Relaxed structures: LaAlO3

In LaAlO3, a fraction x of the La atoms was replaced by Sc. Every composition used one cell of 20 atoms with 4 of these sites, and the atoms and the lattice relaxed.

La3ScAl4O12 (Im-3m), unstable to distortion according to a learned potential, relaxed in PBEsol (VASP):
{"group": "Im-3m", "cell": {"a": 7.466}, "sites": [["Al", "8c", 0.25, 0.25, 0.25], ["La", "6b", 0, 0, 0.5], ["O", "24h", 0, 0.2468, 0.2468], ["Sc", "2a", 0, 0, 0]]}

LaScAl2O6 (P4/mmm), relaxed in r2SCAN (VASP):
{"group": "P4/mmm", "cell": {"a": 5.242, "c": 3.685}, "sites": [["Al", "2f", 0, 0.5, 0], ["La", "1d", 0.5, 0.5, 0.5], ["O", "2e", 0, 0.5, 0.5], ["O", "4j", 0.2426, 0.2426, 0], ["Sc", "1b", 0, 0, 0.5]]}

LaScAl2O6 (P4/mmm), relaxed in PBEsol (VASP):
{"group": "P4/mmm", "cell": {"a": 5.232, "c": 3.681}, "sites": [["Al", "2e", 0, 0.5, 0.5], ["La", "1c", 0.5, 0.5, 0], ["O", "2f", 0, 0.5, 0], ["O", "4k", 0.2427, 0.2427, 0.5], ["Sc", "1a", 0, 0, 0]]}

LaSc3Al4O12 (Im-3m), unstable to distortion according to a learned potential, relaxed in PBEsol (VASP):
{"group": "Im-3m", "cell": {"a": 7.305}, "sites": [["Al", "8c", 0.25, 0.25, 0.25], ["La", "2a", 0, 0, 0], ["O", "24h", 0, 0.2541, 0.2541], ["Sc", "6b", 0, 0, 0.5]]}
